Trigonal ZrNb3C2P2 from first principles

This crystal was derived from TiNb3C2P2 (P3m1) by replacing Ti by Zr.

We optimised the atoms and lattice with plane-wave r2SCAN in our DFT code, keeping the symmetry. For comparison we relaxed it with PBEsol (our DFT code), the hybrid HSE12s+SOC (our DFT code) and the machine-learned potential MACE-MPA-0.

Computing times, on virtual CPUs of a shared AMD EPYC server
Method | k-points | One run
r2SCAN (our DFT code) | 13×13×3 | 57 s on 1 CPU
r2SCAN (VASP) | 13×13×3 | not given
PBEsol (our DFT code) | 13×13×3 | 39 s on 1 CPU
r2SCAN+rVV10+SOC (our DFT code) | 13×13×3 | 1.8 min on 2 CPUs
HSE06 (our DFT code) | 11×11×3 | 97 s on 4 CPUs
HSE12s+SOC (our DFT code) | 11×11×3 | 3.7 min on 16 CPUs
MACE-MPA-0 | n/a | under 1 s on 1 CPU
One run is the wall time to compute the 8-atom cell from scratch, at fixed geometry with those k-points, plus any analysis of its bands, orbitals and charges, which differs between methods.

The formation energy's elemental references include diamond-cubic C and orthorhombic P. HSE12s+SOC tends to make a metal's bands too wide and its moments too large, so a GGA is often nearer to measurement. HSE12s is a refit of the screened hybrid HSE06, with more exact exchange of half the range. The density of states is a broadened average over interpolated bands, and can be 20% or more from the value at the Fermi level itself.

data_ZrNb3C2P2
_symmetry_space_group_name_H-M 'P3m1'
_symmetry_Int_Tables_number 156
_cell_length_a 3.335
_cell_length_b 3.335
_cell_length_c 11.725
_cell_angle_alpha 90
_cell_angle_beta 90
_cell_angle_gamma 120
loop_
_atom_site_label
_atom_site_fract_x
_atom_site_fract_y
_atom_site_fract_z
C1 0.6667 0.3333 0.4027
C2 0.6667 0.3333 0.8925
P1 0 0 0.6474
P2 0.3333 0.6667 0.1595
Zr1 0 0 0.0004
Nb1 0 0 0.3044
Nb2 0.3333 0.6667 0.4994
Nb3 0.3333 0.6667 0.7922

Property | r2SCAN | PBEsol | HSE12s+SOC | MACE-MPA-0
Formation energy (eV/atom) | −1.023 | −0.988 | n/a | −0.875
Volume per atom (Å³) | 14.12 | 13.76 | 13.80 | 14.11
Bulk modulus (GPa) | n/a | n/a | n/a | 226
Density of states at E_F (states/eV per atom) | 0.25 | 0.25 | 0.22 | n/a

It has no band gap in r2SCAN, and the states at the Fermi level are mainly Nb d. It has none in HSE06 or HSE12s+SOC either.

At 0 K, MACE-MPA-0 finds no imaginary vibration in a supercell of 32 atoms.